Relaxed structures: LaSi2TaO8

In LaSi2TaO8, a fraction x of the Si atoms was replaced by Ge. Every composition used one cell of 12 atoms with 2 of these sites, and the atoms and the lattice relaxed.

LaSi2TaO8 (I-4m2), relaxed in r2SCAN+D3(BJ)-ATM (our DFT code):
{"group": "I-4m2", "cell": {"a": 6.865, "c": 5.978}, "sites": [["La", "2d", 0, 0.5, 0.75], ["O", "8i", 0, 0.1658, 0.6934], ["O", "8i", 0, 0.302, 0.093], ["Si", "2b", 0, 0, 0.5], ["Si", "2c", 0, 0.5, 0.25], ["Ta", "2a", 0, 0, 0]]}

LaSiGeTaO8 (I-4m2), relaxed in PBEsol (our DFT code):
{"group": "I-4m2", "cell": {"a": 6.914, "c": 6.092}, "sites": [["Ge", "2c", 0, 0.5, 0.25], ["La", "2d", 0, 0.5, 0.75], ["O", "8i", 0, 0.1668, 0.6903], ["O", "8i", 0, 0.2924, 0.0793], ["Si", "2b", 0, 0, 0.5], ["Ta", "2a", 0, 0, 0]]}

LaSiGeTaO8 (I-4m2), relaxed in PBE (VASP):
{"group": "I-4m2", "cell": {"a": 6.976, "c": 6.157}, "sites": [["Ge", "2c", 0, 0.5, 0.25], ["La", "2d", 0, 0.5, 0.75], ["O", "8i", 0, 0.1667, 0.6889], ["O", "8i", 0, 0.293, 0.0789], ["Si", "2b", 0, 0, 0.5], ["Ta", "2a", 0, 0, 0]]}

LaSiGeTaO8 (I-4m2), relaxed in r2SCAN+D3(BJ)-ATM (our DFT code):
{"group": "I-4m2", "cell": {"a": 6.911, "c": 6.093}, "sites": [["Ge", "2c", 0, 0.5, 0.25], ["La", "2d", 0, 0.5, 0.75], ["O", "8i", 0, 0.1664, 0.6885], ["O", "8i", 0, 0.2923, 0.0816], ["Si", "2b", 0, 0, 0.5], ["Ta", "2a", 0, 0, 0]]}

LaGe2TaO8 (I-4m2), relaxed in PBEsol (our DFT code):
{"group": "I-4m2", "cell": {"a": 6.973, "c": 6.225}, "sites": [["Ge", "2b", 0, 0, 0.5], ["Ge", "2c", 0, 0.5, 0.25], ["La", "2d", 0, 0.5, 0.75], ["O", "8i", 0, 0.1687, 0.7097], ["O", "8i", 0, 0.2962, 0.0781], ["Ta", "2a", 0, 0, 0]]}

LaGe2TaO8 (I-4m2), relaxed in r2SCAN+D3(BJ)-ATM (our DFT code):
{"group": "I-4m2", "cell": {"a": 6.972, "c": 6.221}, "sites": [["Ge", "2b", 0, 0, 0.5], ["Ge", "2c", 0, 0.5, 0.25], ["La", "2d", 0, 0.5, 0.75], ["O", "8i", 0, 0.1682, 0.7078], ["O", "8i", 0, 0.2961, 0.0807], ["Ta", "2a", 0, 0, 0]]}
